Relaxed structures: AlInGa2O6

One point defect at a time was put into AlInGa2O6: O vacancy (site 1 of 2); In-on-Al antisite; O interstitial. The perfect cell has 40 atoms. Its lattice was held, and the atoms relaxed.

AlInGa2O6 (R3), relaxed in r2SCAN+D3(BJ)-ATM:
{"group": "R3", "cell": {"a": 5.055, "c": 13.589}, "sites": [["Al", "3a", 0, 0, 0.3489], ["Ga", "3a", 0, 0, 0.1402], ["Ga", "3a", 0, 0, 0.6488], ["In", "3a", 0, 0, 0.8621], ["O", "9b", 0.0167, 0.344, 0.4129], ["O", "9b", 0.0287, 0.7285, 0.2538]]}

A neutral O vacancy (site 1 of 2) in AlInGa2O6 (R3), 40-atom cell, relaxed in r2SCAN:
39
Lattice="-4.5418 -5.0626 -2.9229 4.5418 0 -5.8458 4.5418 -5.0626 2.9229" pbc="T T T"
O 1.076 -5.906 -7.072
O 1.117 -3.622 -5.959
Al -0.205 -5.071 -5.863
Ga 2.634 -5.019 -5.86
O 3.469 -6.775 -5.813
O 3.459 -1.755 -5.762
O 1.075 -5.699 -4.554
O 3.464 -9.212 -4.365
In 1.905 -7.593 -4.429
Ga 4.816 -7.607 -4.366
O -1.123 -4.281 -4.38
O 3.486 -4.164 -4.372
Ga 4.703 -2.537 -4.397
O 5.648 -5.912 -4.118
In 1.611 -2.73 -4.045
O 5.622 -3.627 -3.074
O 3.467 -6.767 -3.011
O 3.464 -1.708 -2.977
O -1.069 -6.637 -2.861
In -2.654 -5.064 -2.947
Al 4.349 -5.079 -2.94
Ga 7.15 -5.129 -2.877
Ga 0.334 -4.936 -2.94
O 1.068 -8.401 -2.681
O 1.108 -6.109 -1.601
O 5.63 -5.736 -1.603
O -1.039 -4.173 -1.578
O 1.085 -1.133 -1.635
Al -0.212 -7.571 -1.456
Ga 2.614 -7.586 -1.489
O 3.45 -4.268 -1.442
Al -0.305 -2.454 -1.384
Ga 2.741 -2.486 -1.391
O 1.1 -3.148 -0.266
O 1.086 -8.203 -0.159
O 3.474 -6.7 0.017
In 1.89 -5.052 0.016
Ga 4.802 -5.047 -0.018
O 3.463 -4.247 1.389

A neutral O vacancy (site 1 of 2) in AlInGa2O6 (R3), 40-atom cell, relaxed in PBEsol:
39
Lattice="-4.5433 -5.074 -2.9295 4.5433 0 -5.859 4.5433 -5.074 2.9295" pbc="T T T"
O 1.08 -5.916 -7.084
O 1.115 -3.63 -5.967
Al -0.207 -5.079 -5.876
Ga 2.639 -5.029 -5.872
O 3.471 -6.793 -5.822
O 3.462 -1.763 -5.776
O 1.08 -5.708 -4.564
O 3.463 -9.229 -4.373
In 1.901 -7.61 -4.441
Ga 4.818 -7.622 -4.374
O -1.124 -4.295 -4.383
O 3.484 -4.168 -4.378
Ga 4.702 -2.541 -4.407
O 5.652 -5.92 -4.128
In 1.599 -2.744 -4.043
O 5.626 -3.637 -3.081
O 3.467 -6.782 -3.023
In -2.669 -5.075 -2.953
O 3.468 -1.708 -2.989
O -1.064 -6.642 -2.868
Al 4.348 -5.089 -2.947
Ga 7.157 -5.143 -2.883
Ga 0.312 -4.969 -2.945
O 1.07 -8.416 -2.686
O 1.11 -6.128 -1.6
O 5.632 -5.752 -1.612
O -1.04 -4.184 -1.586
O 1.09 -1.136 -1.639
Al -0.214 -7.592 -1.456
Ga 2.622 -7.603 -1.493
O 3.449 -4.279 -1.445
Al -0.301 -2.461 -1.393
Ga 2.746 -2.489 -1.398
O 1.107 -3.152 -0.272
O 1.087 -8.221 -0.161
O 3.48 -6.712 0.015
In 1.889 -5.061 0.014
Ga 4.807 -5.058 -0.022
O 3.466 -4.257 1.389

A neutral O vacancy (site 1 of 2) in AlInGa2O6 (R3), 40-atom cell, relaxed in r2SCAN+D3(BJ)-ATM:
39
Lattice="-4.5297 -5.055 -2.9185 4.5297 0 -5.837 4.5297 -5.055 2.9185" pbc="T T T"
O 1.074 -5.897 -7.061
Al -0.206 -5.063 -5.853
Ga 2.626 -5.012 -5.852
O 1.115 -3.615 -5.95
O 3.461 -6.765 -5.803
O 3.448 -1.753 -5.753
O 1.073 -5.689 -4.546
O 3.455 -9.198 -4.358
In 1.897 -7.581 -4.422
Ga 4.802 -7.596 -4.36
O -1.12 -4.275 -4.373
O 3.476 -4.157 -4.365
Ga 4.692 -2.534 -4.391
O 5.634 -5.904 -4.111
In 1.608 -2.724 -4.039
O 5.609 -3.622 -3.07
O 3.457 -6.757 -3.007
O 3.454 -1.707 -2.974
O -1.067 -6.628 -2.857
In -2.648 -5.056 -2.943
Al 4.336 -5.072 -2.936
Ga 7.13 -5.12 -2.873
Ga 0.338 -4.922 -2.934
O 1.066 -8.389 -2.677
O 1.105 -6.099 -1.601
O 5.616 -5.727 -1.6
O -1.036 -4.167 -1.575
O 1.084 -1.134 -1.633
Al -0.213 -7.559 -1.455
Ga 2.606 -7.575 -1.487
O 3.44 -4.262 -1.44
Al -0.305 -2.451 -1.383
Ga 2.731 -2.483 -1.388
O 1.097 -3.143 -0.264
O 1.085 -8.19 -0.16
O 3.465 -6.69 0.017
In 1.883 -5.045 0.016
Ga 4.788 -5.04 -0.018
O 3.456 -4.241 1.388

A neutral In-on-Al antisite in AlInGa2O6 (R3), 40-atom cell, relaxed in r2SCAN:
{"group": "R3", "cell": {"a": 10.125, "c": 13.625}, "sites": [["Al", "9b", 0.0011, 0.4998, 0.3493], ["Ga", "3a", 0, 0, 0.1392], ["Ga", "3a", 0, 0, 0.649], ["Ga", "9b", 0.0068, 0.5048, 0.6489], ["Ga", "9b", 0.1697, 0.3405, 0.4761], ["In", "3a", 0, 0, 0.3608], ["In", "3a", 0, 0, 0.862], ["In", "9b", 0.0031, 0.5023, 0.8636], ["O", "9b", 0.0001, 0.3398, 0.7443], ["O", "9b", 0.0039, 0.8323, 0.0777], ["O", "9b", 0.0064, 0.8458, 0.7465], ["O", "9b", 0.0296, 0.1818, 0.5856], ["O", "9b", 0.0325, 0.6849, 0.5879], ["O", "9b", 0.1487, 0.6764, 0.083], ["O", "9b", 0.154, 0.4691, 0.5864], ["O", "9b", 0.1615, 0.0239, 0.247]]}

A neutral In-on-Al antisite in AlInGa2O6 (R3), 40-atom cell, relaxed in r2SCAN+D3(BJ)-ATM:
{"group": "R3", "cell": {"a": 10.11, "c": 13.589}, "sites": [["Al", "9b", 0.0011, 0.4997, 0.3494], ["Ga", "3a", 0, 0, 0.1394], ["Ga", "3a", 0, 0, 0.649], ["Ga", "9b", 0.0067, 0.5048, 0.649], ["Ga", "9b", 0.1697, 0.3405, 0.4761], ["In", "3a", 0, 0, 0.3611], ["In", "3a", 0, 0, 0.8622], ["In", "9b", 0.0032, 0.5023, 0.8638], ["O", "9b", 0.0001, 0.3398, 0.7443], ["O", "9b", 0.0038, 0.8323, 0.0777], ["O", "9b", 0.0064, 0.8458, 0.7465], ["O", "9b", 0.0297, 0.1818, 0.5854], ["O", "9b", 0.0326, 0.685, 0.5878], ["O", "9b", 0.1486, 0.6764, 0.0829], ["O", "9b", 0.1539, 0.469, 0.5864], ["O", "9b", 0.1615, 0.0241, 0.2469]]}

A neutral O interstitial in AlInGa2O6 (R3), 40-atom cell, relaxed in r2SCAN:
41
Lattice="-4.5418 -5.0626 -2.9229 4.5418 0 -5.8458 4.5418 -5.0626 2.9229" pbc="T T T"
O 1.127 -5.975 -7.053
Al -0.154 -5.176 -5.999
O 1.089 -3.666 -6.024
O 3.464 -6.82 -5.791
Ga 2.659 -5.076 -5.839
O 3.415 -1.773 -5.798
O -1.452 -4.758 -4.826
O 3.518 -9.227 -4.451
O 1.054 -5.681 -4.526
In 1.891 -7.609 -4.389
Ga 4.796 -7.61 -4.408
In 1.821 -2.578 -4.405
Ga 4.751 -2.599 -4.379
O 3.447 -4.19 -4.35
O 5.609 -5.914 -4.098
O -0.76 -3.75 -4.027
O 3.48 -1.802 -3.083
O 3.423 -6.741 -2.996
O 5.631 -3.651 -3.036
O -1.077 -6.642 -2.898
In -2.661 -5.07 -2.909
Al 4.327 -5.077 -2.899
Ga 7.164 -5.09 -2.925
Ga 0.321 -5.047 -2.871
O 1.039 -8.362 -2.661
O 1.164 -3.345 -2.579
O 5.622 -5.699 -1.578
Al -0.239 -7.591 -1.464
O 1.073 -6.104 -1.513
O -1.069 -4.243 -1.514
Ga 2.66 -2.509 -1.487
O 1.04 -1.091 -1.548
Ga 2.556 -7.391 -1.413
O 3.469 -4.268 -1.395
Al -0.219 -2.513 -1.436
O 1.12 -8.206 -0.168
O 1.063 -3.133 -0.118
Ga 4.802 -5.041 0.028
O 3.442 -6.581 0.095
In 1.893 -4.99 0.069
O 3.452 -4.199 1.411

A neutral O interstitial in AlInGa2O6 (R3), 40-atom cell, relaxed in PBEsol:
41
Lattice="-4.5433 -5.074 -2.9295 4.5433 0 -5.859 4.5433 -5.074 2.9295" pbc="T T T"
O 1.128 -5.989 -7.065
Al -0.159 -5.188 -6.006
O 1.095 -3.678 -6.039
Ga 2.663 -5.087 -5.854
O 3.463 -6.839 -5.801
O 3.417 -1.782 -5.809
O -1.458 -4.77 -4.82
O 3.517 -9.244 -4.454
O 1.054 -5.694 -4.54
In 1.887 -7.624 -4.401
Ga 4.798 -7.625 -4.416
O 3.446 -4.195 -4.359
In 1.816 -2.586 -4.416
Ga 4.751 -2.605 -4.392
O 5.612 -5.922 -4.106
O -0.744 -3.752 -4.049
O 3.476 -1.803 -3.092
O 3.423 -6.755 -3.01
O 5.633 -3.66 -3.043
O -1.076 -6.656 -2.9
In -2.672 -5.084 -2.912
Ga 0.32 -5.063 -2.877
Al 4.326 -5.087 -2.906
Ga 7.171 -5.103 -2.929
O 1.046 -8.376 -2.664
O 1.163 -3.351 -2.586
O 5.625 -5.712 -1.586
O 1.043 -1.098 -1.552
Al -0.241 -7.607 -1.464
O 1.07 -6.12 -1.51
O -1.073 -4.255 -1.529
Ga 2.665 -2.512 -1.488
Ga 2.561 -7.407 -1.42
O 3.471 -4.279 -1.395
Al -0.224 -2.522 -1.446
O 1.12 -8.226 -0.171
O 1.064 -3.14 -0.126
Ga 4.809 -5.051 0.028
O 3.444 -6.593 0.095
In 1.893 -5 0.07
O 3.456 -4.211 1.413

A neutral O interstitial in AlInGa2O6 (R3), 40-atom cell, relaxed in r2SCAN+D3(BJ)-ATM:
41
Lattice="-4.5297 -5.055 -2.9185 4.5297 0 -5.837 4.5297 -5.055 2.9185" pbc="T T T"
O 1.125 -5.967 -7.041
Al -0.155 -5.169 -5.99
O 1.088 -3.661 -6.017
O 3.455 -6.81 -5.782
Ga 2.65 -5.069 -5.831
O 3.407 -1.771 -5.789
O -1.45 -4.749 -4.817
O 1.051 -5.672 -4.52
O 3.509 -9.213 -4.444
In 1.884 -7.597 -4.384
Ga 4.782 -7.598 -4.4
In 1.813 -2.575 -4.398
Ga 4.737 -2.595 -4.373
O 3.437 -4.184 -4.343
O 5.595 -5.905 -4.091
O -0.753 -3.742 -4.023
O 3.469 -1.799 -3.078
O 3.415 -6.731 -2.992
O 5.617 -3.646 -3.034
O -1.073 -6.632 -2.893
In -2.656 -5.061 -2.904
Al 4.315 -5.069 -2.895
Ga 7.144 -5.083 -2.92
Ga 0.319 -5.041 -2.866
O 1.038 -8.348 -2.656
O 1.162 -3.341 -2.574
O 5.609 -5.689 -1.575
Al -0.239 -7.578 -1.461
O 1.07 -6.095 -1.511
O -1.065 -4.237 -1.513
Ga 2.651 -2.504 -1.483
O 1.038 -1.09 -1.546
Ga 2.548 -7.381 -1.413
O 3.46 -4.261 -1.393
Al -0.22 -2.51 -1.435
O 1.118 -8.192 -0.167
O 1.063 -3.126 -0.119
Ga 4.79 -5.033 0.029
O 3.433 -6.572 0.095
In 1.887 -4.983 0.069
O 3.444 -4.193 1.409
